Relaxed structures: SrCaVO4

Shear strain was applied to SrCaVO4 between [110] and [001]. The strain is the decrease of the right angle between them, in hundredths of a radian. Only the atoms relaxed in the strained cells.

SrCaVO4 (I4mm), spin-polarized, unstable to distortion according to a learned potential, relaxed in LDA (Quantum ESPRESSO):
{"group": "I4mm", "cell": {"a": 3.707, "c": 12.108}, "sites": [["Ca", "2a", 0, 0, 0.6451], ["O", "2a", 0, 0, 0.1595], ["O", "2a", 0, 0, 0.8353], ["O", "4b", 0, 0.5, 0.0028], ["Sr", "2a", 0, 0, 0.3527], ["V", "2a", 0, 0, 0.0018]]}

SrCaVO4 (I4mm), +1.5% shear strain between [110] and [001], spin-polarized, relaxed in LDA (Quantum ESPRESSO):
{"group": "Cm", "cell": {"a": 5.242, "b": 5.242, "c": 6.561, "beta": 112.69}, "sites": [["Ca", "2a", 0.1471, 0.5, 0.2903], ["O", "2a", 0.1542, 0, 0.3191], ["O", "2a", 0.3376, 0.5, 0.6706], ["O", "4b", 0.2524, 0.25, 0.0056], ["Sr", "2a", 0.3547, 0, 0.7054], ["V", "2a", 0.0016, 0, 0.0036]]}

SrCaVO4 (I4mm), +3% shear strain between [110] and [001], spin-polarized, relaxed in LDA (Quantum ESPRESSO):
{"group": "Cm", "cell": {"a": 5.243, "b": 5.242, "c": 6.525, "beta": 111.96}, "sites": [["Ca", "2a", 0.1491, 0.5, 0.2905], ["O", "2a", 0.1491, 0, 0.3191], ["O", "2a", 0.3399, 0.5, 0.6706], ["O", "4b", 0.252, 0.2499, 0.0055], ["Sr", "2a", 0.3566, 0, 0.7053], ["V", "2a", 0.0014, 0, 0.0035]]}

SrCaVO4 (I4mm), +4.5% shear strain between [110] and [001], spin-polarized, relaxed in LDA (Quantum ESPRESSO):
{"group": "Cm", "cell": {"a": 5.243, "b": 5.242, "c": 6.489, "beta": 111.23}, "sites": [["Ca", "2a", 0.1509, 0.5, 0.2908], ["O", "2a", 0.1442, 0, 0.3192], ["O", "2a", 0.3422, 0.5, 0.6707], ["O", "4b", 0.2516, 0.2499, 0.0054], ["Sr", "2a", 0.3584, 0, 0.7052], ["V", "2a", 0.0012, 0, 0.0034]]}
